Relaxed structures: KLaSn2O6

Biaxial strain was applied to KLaSn2O6 in the (110) plane. Positive strain is tensile. Indices refer to the conventional cell of the ordered crystal (P4/mmm). The atoms and the rest of the lattice relaxed, so that the only stress is the imposed one.

KLaSn2O6 (P4/mmm), unstable to distortion according to a learned potential, relaxed in PBE (GPAW):
{"group": "P4/mmm", "cell": {"a": 4.088, "c": 8.243}, "sites": [["K", "1c", 0.5, 0.5, 0], ["La", "1d", 0.5, 0.5, 0.5], ["O", "1a", 0, 0, 0], ["O", "1b", 0, 0, 0.5], ["O", "4i", 0, 0.5, 0.2831], ["Sn", "2g", 0, 0, 0.2461]]}

KLaSn2O6 (P4/mmm), -1% biaxial strain in the (110) plane, relaxed in PBE (GPAW):
{"group": "Cmmm", "cell": {"a": 5.724, "b": 5.823, "c": 8.16}, "sites": [["K", "2b", 0, 0.5, 0], ["La", "2c", 0, 0.5, 0.5], ["O", "2a", 0, 0, 0], ["O", "2d", 0, 0, 0.5], ["O", "8m", 0.25, 0.25, 0.2825], ["Sn", "4k", 0, 0, 0.2461]]}

KLaSn2O6 (P4/mmm), +1% biaxial strain in the (110) plane, relaxed in PBE (GPAW):
{"group": "Cmmm", "cell": {"a": 5.742, "b": 5.839, "c": 8.325}, "sites": [["K", "2b", 0, 0.5, 0], ["La", "2c", 0, 0.5, 0.5], ["O", "2a", 0, 0, 0], ["O", "2d", 0, 0, 0.5], ["O", "8m", 0.25, 0.25, 0.2838], ["Sn", "4k", 0, 0, 0.246]]}

KLaSn2O6 (P4/mmm), +2% biaxial strain in the (110) plane, relaxed in PBE (GPAW):
{"group": "Cmmm", "cell": {"a": 5.703, "b": 5.897, "c": 8.407}, "sites": [["K", "2b", 0, 0.5, 0], ["La", "2c", 0, 0.5, 0.5], ["O", "2a", 0, 0, 0], ["O", "2d", 0, 0, 0.5], ["O", "8m", 0.25, 0.25, 0.2844], ["Sn", "4k", 0, 0, 0.246]]}

KLaSn2O6 (P4/mmm), +2% biaxial strain in the (110) plane, other dimensions held, relaxed in PBE (GPAW):
{"group": "Cmmm", "cell": {"a": 5.781, "b": 5.897, "c": 8.407}, "sites": [["K", "2b", 0, 0.5, 0], ["La", "2c", 0, 0.5, 0.5], ["O", "2a", 0, 0, 0], ["O", "2d", 0, 0, 0.5], ["O", "8m", 0.25, 0.25, 0.285], ["Sn", "4k", 0, 0, 0.2466]]}
